Orthorhombic Zr2Ru3NiGe3 from first principles

This crystal was derived from Zr2Ru3NiSi3 (Amm2; itself made from ZrRuSi by substitution) by replacing Si by Ge.

How was it computed?
The geometry is from r2SCAN (our DFT code, 500 eV cutoff) under symmetry constraints. Values from the hybrid HSE06 (our DFT code) and the machine-learned potential PET-OMat-S follow a separate relaxation.

Computing times, on virtual CPUs of a shared AMD EPYC server
Method | k-points | One run
r2SCAN (our DFT code) | 9×6×6 | 1.9 min on 1 CPU
LAK (VASP) | 9×6×6 | not given
MS1 (VASP) | 9×6×6 | not given
HSE06 (our DFT code) | 9×6×6 | 1.9 min on 8 CPUs
PET-OMat-S | n/a | under 1 s on 1 CPU
PBEsol+DMFT (w2dynamics) | 10×6×6 | not given
One run is the wall time to compute the 9-atom cell from scratch, at fixed geometry with those k-points, plus any analysis of its bands, orbitals and charges, which differs between methods. DMFT's k-points and times are for primitive cells, which can have fewer atoms, and one run covers its bands and all the iterations of its loop.

The properties listed below are for a state with no moment on Ni. HSE06 tends to make a metal's bands too wide and its moments too large, so a GGA is often nearer to measurement. The density of states is a broadened average over interpolated bands, and can be 20% or more from the value at the Fermi level itself.

Where are the atoms?
data_Zr2Ru3NiGe3
_symmetry_space_group_name_H-M 'Amm2'
_symmetry_Int_Tables_number 38
_cell_length_a 3.683
_cell_length_b 11.199
_cell_length_c 6.801
_cell_angle_alpha 90
_cell_angle_beta 90
_cell_angle_gamma 90
loop_
_atom_site_label
_atom_site_fract_x
_atom_site_fract_y
_atom_site_fract_z
Ge1 0.5 0 0.973
Ge2 0 0.3534 0.0141
Ni1 0.5 0 0.5782
Zr1 0.5 0.2032 0.2115
Ru1 0 0.3676 0.3795
Ru2 0 0 0.2386

What does the calculation predict?
Formation energy (eV/atom): r2SCAN gives −0.534, HSE06 gives −0.629, PET-OMat-S gives −0.513
Volume per atom (Å³): r2SCAN gives 15.58, HSE06 gives 15.40, PET-OMat-S gives 15.80
Bulk modulus (GPa): r2SCAN gives 191, PET-OMat-S gives 177
Density of states within 0.4 eV of E_F (states/eV per atom): r2SCAN gives 0.62, HSE06 gives 0.44

It has no band gap in r2SCAN, and the states at the Fermi level are mainly Ru d and Zr d. It has none in HSE06 either. Dynamical mean-field theory (PBEsol+DMFT in w2dynamics; U = 8.5 eV and J = 0.93 eV on Ni d; U = 4.7 eV and J = 0.62 eV on Ru d) describes the paramagnet at 600 K. Such results depend on U and J. The paramagnet is a Fermi liquid. It has a mass enhancement of 1.2 and no large unscreened d moment.

What is known of its stability?
At 0 K, PBEsol in our DFT code finds no imaginary vibration at the zone centre, though PET-OMat-S finds it unstable, with imaginary vibration in a supercell of 72 atoms (down to 75i cm⁻¹).